Relaxed structures: CaSnO3

Superlattices of CaSnO3 and MgSnO3 were built with (001) interfaces. Each has n planes of Ca and then n of Mg, and n was varied. Indices refer to the conventional cell of the ordered crystal (Cmcm). Each stands free: its atoms and lattice relaxed, so the two kinds of layer share one in-plane lattice. The two pure crystals are given unstrained, in the same structure.

CaMgSn2O6 (Amm2), 1 + 1 superlattice, unstable to distortion according to a learned potential, relaxed in PBEsol:
{"group": "Amm2", "cell": {"a": 7.46, "b": 3.077, "c": 10.057}, "sites": [["Ca", "2b", 0.5, 0, 0.7461], ["Mg", "2a", 0, 0, 0.2679], ["O", "2a", 0, 0, 0.9033], ["O", "2b", 0.5, 0, 0.079], ["O", "4c", 0.1836, 0, 0.6348], ["O", "4c", 0.3031, 0, 0.3663], ["Sn", "4c", 0.2448, 0, 0.0008]]}

CaMgSn2O6 (Amm2), 1 + 1 superlattice, unstable to distortion according to a learned potential, relaxed in r2SCAN:
{"group": "Amm2", "cell": {"a": 7.464, "b": 3.075, "c": 10.059}, "sites": [["Ca", "2b", 0.5, 0, 0.7461], ["Mg", "2a", 0, 0, 0.2687], ["O", "2a", 0, 0, 0.904], ["O", "2b", 0.5, 0, 0.0772], ["O", "4c", 0.1833, 0, 0.6337], ["O", "4c", 0.3026, 0, 0.3674], ["Sn", "4c", 0.2447, 0, 0.0008]]}

CaMgSn2O6 (C2/m), 2 + 2 superlattice, unstable to distortion according to a learned potential, relaxed in PBEsol:
{"group": "C2/m", "cell": {"a": 10.05, "b": 3.074, "c": 14.926, "beta": 90.55}, "sites": [["Ca", "4i", 0.2431, 0.5, 0.8719], ["Mg", "4i", 0.2365, 0.5, 0.377], ["O", "4i", 0.0758, 0, 0.8722], ["O", "4i", 0.1, 0, 0.379], ["O", "4i", 0.1312, 0.5, 0.7157], ["O", "4i", 0.1338, 0.5, 0.5341], ["O", "4i", 0.1344, 0.5, 0.0287], ["O", "4i", 0.1379, 0.5, 0.2274], ["Sn", "2a", 0, 0, 0], ["Sn", "2c", 0, 0, 0.5], ["Sn", "4i", 0.0028, 0, 0.2555]]}

CaMgSn2O6 (C2/m), 2 + 2 superlattice, unstable to distortion according to a learned potential, relaxed in r2SCAN:
{"group": "C2/m", "cell": {"a": 10.052, "b": 3.071, "c": 14.938, "beta": 90.67}, "sites": [["Ca", "4i", 0.2427, 0.5, 0.8717], ["Mg", "4i", 0.2364, 0.5, 0.3766], ["O", "4i", 0.0734, 0, 0.8722], ["O", "4i", 0.0998, 0, 0.3793], ["O", "4i", 0.1295, 0.5, 0.7157], ["O", "4i", 0.1325, 0.5, 0.5347], ["O", "4i", 0.1335, 0.5, 0.0286], ["O", "4i", 0.1375, 0.5, 0.228], ["Sn", "2a", 0, 0, 0], ["Sn", "2c", 0, 0, 0.5], ["Sn", "4i", 0.0034, 0, 0.2557]]}

MgSnO3 (Cmcm), unstable to distortion according to a learned potential, relaxed in HSE06:
{"group": "Cmcm", "cell": {"a": 2.993, "b": 9.769, "c": 7.376}, "sites": [["Mg", "4c", 0, 0.2602, 0.75], ["O", "4c", 0, 0.0975, 0.25], ["O", "8f", 0, 0.3648, 0.0685], ["Sn", "4a", 0, 0, 0]]}
